Relaxed structures: Ge3Si3N8

The amount of C in Ge3Si3N8 was varied, by putting it in place of one N atom (next to 3 Si) in cells of 28 and 14 atoms. In each cell the atoms and the lattice relaxed.

C substituting for N (next to 3 Si) in Ge3Si3N8 (P-6), 6.25% C, spin-polarized, relaxed in PBEsol (VASP):
{"group": "P-6", "cell": {"a": 7.899, "c": 5.979}, "sites": [["C", "1a", 0, 0, 0], ["Ge", "6l", 0.0671, 0.5628, 0.251], ["N", "1b", 0, 0, 0.5], ["N", "2h", "1/3", "2/3", 0.2491], ["N", "3j", 0.38, 0.3559, 0], ["N", "3k", 0.3624, 0.3499, 0.5], ["N", "6l", 0.3262, 0.0313, 0.2525], ["Si", "3j", 0.2642, 0.1022, 0], ["Si", "3k", 0.2543, 0.0964, 0.5]]}

C substituting for N (next to 3 Si) in Ge3Si3N8 (P-6), 12.5% C, spin-polarized, relaxed in PBEsol (VASP):
{"group": "P-6", "cell": {"a": 7.981, "c": 2.968}, "sites": [["C", "1a", 0, 0, 0], ["Ge", "3k", 0.0687, 0.5631, 0.5], ["N", "1d", "1/3", "2/3", 0.5], ["N", "3j", 0.3703, 0.3545, 0], ["N", "3k", 0.3332, 0.036, 0.5], ["Si", "3j", 0.2648, 0.1034, 0]]}
